Computed properties of BaSr3Ni2H8 (Amm2)

This crystal was derived from Sr2PtH4 (I4/mmm) by replacing Pt by Ni, then replacing 25% of the Sr by Ba in an ordered pattern.

How was it computed?
The geometry is from HSE06 (VASP, 520 eV cutoff) under symmetry constraints. Values from r2SCAN (VASP) follow a separate relaxation.

Computing times, on virtual CPUs of a shared AMD EPYC server
Method | k-points | One run
HSE06 (VASP) | 3×3×3 | 8.3 min on 16 CPUs
r2SCAN (VASP) | 5×5×5 | 4.4 min on 6 CPUs
RPA@r2SCAN (VASP) | n/a | 12 h on 16 CPUs
One run is the wall time to compute the 14-atom cell from scratch, at fixed geometry with those k-points, plus any analysis of its bands, orbitals and charges, which differs between methods. Semilocal runs correct the energies, forces and stresses of HSE06 (VASP) for a coarse k-mesh, and a single run's time leaves them out. The RPA's time for a cell covers about twenty starts of its program, on the primitive cell and several k-meshes, which count as one run.

The properties listed below are for a state with no moment on Ni. The HSE06 k-mesh is coarse, which can put its gap about 0.05 eV off.

What does the calculation predict?
Property | Method and value
Band gap (eV) | HSE06 gives 0.49, r2SCAN gives 0.29
Formation energy (eV/atom) | HSE06 gives −0.442, r2SCAN gives −0.440
Volume per atom (Å³) | HSE06 gives 15.13, r2SCAN gives 15.05

In HSE06 the valence edge is mainly Ni d.

What is known of its stability?
At 0 K, the machine-learned potential PET-OMat-S finds no imaginary vibration in a supercell of 56 atoms. Its HSE06 energy of mixing from Sr2NiH4 and Ba2NiH4 in the I4/mmm structure is +7 meV/atom. The RPA's numerical error is about 5 meV per atom in a crystal with a clear gap and 15 in one without, or at times three times that, so it doesn't resolve smaller differences. Its formation energies count from magnetic elements whose own energies can be 0.1 to 0.2 eV per atom off. In RPA@r2SCAN (VASP), at the HSE06 geometry, this crystal's formation energy from the elements is −0.412 eV/atom, and its energy of mixing from Sr2NiH4 and Ba2NiH4 in the I4/mmm structure is 13.4 meV/atom.

Where are the atoms?
The crystal is orthorhombic (Amm2). Its primitive cell in POSCAR format:
BaSr3Ni2H8
1.0
-3.8455 3.8455 0
-3.8435 -3.8435 0
1.9218 1.9218 7.1637
H Ba Sr Ni
8 1 3 2
Direct
0.7466 0.4997 0.4949
0.2534 0.9952 0.4949
0.7466 0.9952 0.4949
0.2534 0.4997 0.4949
0 0.1088 0.2176
0.5 0.6085 0.2171
0.5 0.3929 0.7857
0 0.8929 0.7859
0 0.3634 0.7268
0.5 0.8507 0.7015
0.5 0.1438 0.2876
0 0.6466 0.2932
0 0.0014 0.0027
0.5 0.5012 0.0024